Relaxed structures: FeI2

The amount of Ga in a sheet of strained FeI2 was varied, by putting it in place of one Fe atom in cells of 36, 21 and 12 atoms. In each cell the atoms relaxed at a fixed lattice.

A sheet of FeI2, under +0.5% of biaxial strain in its plane, spin-polarized, not the ground state, relaxed in PBE (VASP):
3
Lattice="4.0407 0 0 -2.0203 3.4993 0 0 0 16.2416" pbc="T T F"
I 2.02 1.166 6.517
Fe 0 0 8.121
I 0 2.333 9.724

A sheet of FeI2, under +0.5% of biaxial strain in its plane, spin-polarized, not the ground state, relaxed in PBEsol (GPAW):
3
Lattice="4.0407 0 0 -2.0203 3.4993 0 0 0 16.2416" pbc="T T F"
I 2.02 1.166 6.56
Fe 0 0 8.121
I 0 2.333 9.682

A sheet of FeI2, under +0.5% of biaxial strain in its plane, spin-polarized, not the ground state, relaxed in MS2 (GPAW):
3
Lattice="4.0407 0 0 -2.0203 3.4993 0 0 0 16.2416" pbc="T T F"
I 2.02 1.166 6.535
Fe 0 0 8.121
I 0 2.333 9.706

A sheet of FeI2, under +0.5% of biaxial strain in its plane, spin-polarized, not the ground state, relaxed in r2SCAN (VASP):
3
Lattice="4.0407 0 0 -2.0203 3.4993 0 0 0 16.2416" pbc="T T F"
I 2.02 1.166 6.517
Fe 0 0 8.121
I 0 2.333 9.724

Ga substituting for Fe in a sheet of FeI2, under +0.5% of biaxial strain in its plane, 8.33% Ga, spin-polarized, not the ground state, relaxed in PBE (VASP):
36
Lattice="12.122 6.9986 0 -12.122 6.9986 0 0 0 16.2416" pbc="T T F"
I -2.066 1.193 6.545
I 2.066 1.193 6.545
I -8.075 4.662 6.518
I -4.056 4.678 6.498
I 0 4.673 6.518
I 4.056 4.678 6.498
I 8.075 4.662 6.518
I -2.023 8.146 6.498
I 2.023 8.146 6.498
I -6.043 8.172 6.498
I 6.043 8.172 6.498
I 0 11.611 6.545
Ga 0 0 8.121
Fe -6.061 3.499 8.121
Fe 6.061 3.499 8.121
Fe -2.07 3.585 8.121
Fe 2.07 3.585 8.121
Fe -7.983 6.999 8.121
Fe -4.041 6.999 8.121
Fe 0 6.999 8.121
Fe 4.041 6.999 8.121
Fe 7.983 6.999 8.121
Fe -2.07 10.412 8.121
Fe 2.07 10.412 8.121
I -4.047 2.337 9.723
I 4.047 2.337 9.723
I 0 2.386 9.697
I -10.056 5.806 9.697
I -6.043 5.825 9.743
I 6.043 5.825 9.743
I 10.056 5.806 9.697
I -2.023 5.851 9.743
I 2.023 5.851 9.743
I -4.056 9.319 9.743
I 0 9.324 9.723
I 4.056 9.319 9.743

Ga substituting for Fe in a sheet of FeI2, under +0.5% of biaxial strain in its plane, 14.3% Ga, spin-polarized, not the ground state, relaxed in PBE (VASP):
21
Lattice="8.0813 6.9986 0 -10.1017 3.4993 0 0 0 16.2416" pbc="T T F"
I -4.041 4.666 6.399
I -0.007 4.673 6.504
I 4.038 4.656 6.504
I 2.03 8.168 6.504
I -2.065 1.193 6.554
I -8.036 4.691 6.554
I -2.021 8.114 6.554
Ga 0 0 8.121
Fe -5.925 3.591 8.129
Fe -2.168 3.572 8.129
Fe 2.009 3.663 8.113
Fe -4.029 6.835 8.129
Fe 0.148 6.926 8.113
Fe 3.904 6.907 8.113
I -4.05 2.33 9.737
I 0.001 2.384 9.688
I -6.058 5.842 9.737
I -2.013 5.825 9.737
I 6.016 5.807 9.688
I 0.044 9.305 9.688
I 2.02 5.832 9.842

Ga substituting for Fe in a sheet of FeI2, under +0.5% of biaxial strain in its plane, 25% Ga, spin-polarized, not the ground state, relaxed in PBE (VASP):
12
Lattice="8.0813 0 0 -4.0407 6.9986 0 0 0 16.2416" pbc="T T F"
I 2.076 1.199 6.501
I 6.005 1.199 6.501
I 4.041 4.601 6.501
I 0 4.666 6.504
Ga 0 0 8.121
Fe 4.041 0 8.121
Fe -2.02 3.499 8.121
Fe 2.02 3.499 8.121
I 4.041 2.333 9.737
I 0 2.398 9.74
I -1.964 5.8 9.74
I 1.964 5.8 9.74

Ga substituting for Fe in a sheet of FeI2, under +0.5% of biaxial strain in its plane, 25% Ga, spin-polarized, not the ground state, relaxed in PBEsol (GPAW):
12
Lattice="8.0813 0 0 -4.0407 6.9986 0 0 0 16.2416" pbc="T T F"
I 2.081 1.201 6.546
I 6 1.201 6.546
I 4.041 4.596 6.546
I 0 4.666 6.545
Ga 0 0 8.121
Fe 4.041 0 8.121
Fe -2.02 3.499 8.121
Fe 2.02 3.499 8.121
I 4.041 2.333 9.696
I 0 2.403 9.696
I -1.96 5.797 9.696
I 1.96 5.797 9.696

Ga substituting for Fe in a sheet of FeI2, under +0.5% of biaxial strain in its plane, 25% Ga, spin-polarized, not the ground state, relaxed in r2SCAN (VASP):
12
Lattice="8.0813 0 0 -4.0407 6.9986 0 0 0 16.2416" pbc="T T F"
I 2.054 1.186 6.497
I 6.028 1.186 6.497
I 4.041 4.627 6.497
I 0 4.666 6.496
Ga 0 0 8.121
Fe 4.041 0 8.121
Fe -2.02 3.499 8.121
Fe 2.02 3.499 8.121
I 4.041 2.333 9.746
I 0 2.371 9.744
I -1.987 5.813 9.744
I 1.987 5.813 9.744
